Relaxed structures: WTaS4

One point defect at a time was put into WTaS4: S vacancy (next to 3 Ta); Ta vacancy. The perfect cell has 24 atoms. Its lattice was held, and the atoms relaxed.

A neutral S vacancy (next to 3 Ta) in WTaS4 (P-6m2), 24-atom cell, relaxed in rev-vdW-DF2 (VASP):
{"group": "P3m1", "cell": {"a": 6.487, "c": 12.237}, "sites": [["S", "1a", 0, 0, 0.3959], ["S", "1c", "2/3", "1/3", 0.127], ["S", "1c", "2/3", "1/3", 0.8737], ["S", "3d", 0.1663, 0.3326, 0.1271], ["S", "3d", 0.1666, 0.3333, 0.8736], ["S", "3d", 0.5001, 0.0001, 0.3634], ["S", "3d", 0.5023, 0.0047, 0.6308], ["Ta", "1c", "2/3", "1/3", 0.4964], ["Ta", "3d", 0.1813, 0.3626, 0.4968], ["W", "1a", 0, 0, 0.0003], ["W", "3d", 0.5001, 0.0001, 0.0005]]}

A neutral Ta vacancy in WTaS4 (P-6m2), 24-atom cell, relaxed in rev-vdW-DF2 (VASP):
{"group": "P-6m2", "cell": {"a": 6.487, "c": 12.237}, "sites": [["S", "2g", 0, 0, 0.1266], ["S", "2h", "1/3", "2/3", 0.3738], ["S", "6n", 0.0004, 0.5002, 0.1266], ["S", "6n", 0.3397, 0.1699, 0.3694], ["Ta", "3k", 0.5065, 0.0129, 0.5], ["W", "1c", "1/3", "2/3", 0], ["W", "3j", 0.3334, 0.1667, 0]]}
